Cu6ZnCdSn4O12 (I4mm)

This crystal was built from Mg3CdSn2O6 (P4mm; itself made from SnO by substitution) by replacing Mg by Cu, then replacing 50% of the Cd by Zn in an ordered pattern.

How was it computed?
Structure relaxed by r2SCAN+rVV10 in the program VASP. Also run on that structure: BEEF-vdW (VASP). Relaxed separately: rev-vdW-DF2 (VASP).

Computing times, on virtual CPUs of a shared Intel Xeon server
Method | k-points | One run
r2SCAN+rVV10 (VASP) | 6×6×6 | 7.6 min on 16 CPUs
rev-vdW-DF2 (VASP) | 6×6×6 | 3.6 min on 16 CPUs
BEEF-vdW (VASP) | 6×6×6 | 4.9 min on 8 CPUs
One run is the wall time to compute the 24-atom cell from scratch, at fixed geometry with those k-points, plus any analysis of its bands, orbitals and charges, which differs between methods.

A machine-learned potential finds that this structure, once disturbed, distorts and gains at least 11 meV per atom. BEEF-vdW is a GGA with nonlocal correlation for dispersion forces, fitted with surface chemistry in mind. The density of states is a broadened average over interpolated bands, and can be 20% or more from the value at the Fermi level itself.

Where are the atoms?
data_Cu6ZnCdSn4O12
_symmetry_space_group_name_H-M 'I4mm'
_symmetry_Int_Tables_number 107
_cell_length_a 5.416
_cell_length_b 5.416
_cell_length_c 23.395
_cell_angle_alpha 90
_cell_angle_beta 90
_cell_angle_gamma 90
loop_
_atom_site_label
_atom_site_fract_x
_atom_site_fract_y
_atom_site_fract_z
O1 0.2486 0.2486 0.0074
O2 0.2544 0.2544 0.1436
O3 0.25 0.25 0.3249
Cu1 0 0.5 0.1297
Cu2 0 0.5 0.3115
Cu3 0 0.5 0.4957
Zn1 0 0 0.0234
Cd1 0 0 0.5577
Sn1 0 0 0.1932
Sn2 0 0 0.698
Sn3 0 0 0.3761
Sn4 0 0 0.8746

What does the calculation predict?
Method | Formation energy (eV/atom) | Volume per atom (Å³) | Density of states within 0.4 eV of E_F (states/eV per atom)
r2SCAN+rVV10 | −0.933 | 14.30 | 0.34
rev-vdW-DF2 | −0.907 | 14.51 | 0.40
BEEF-vdW | n/a | n/a | 0.39

It has no band gap in r2SCAN+rVV10, and the states at the Fermi level are mainly Cu d and O p. PBEsol+DMFT in the program w2dynamics has no result, as it moved more charge than its fixed density allows.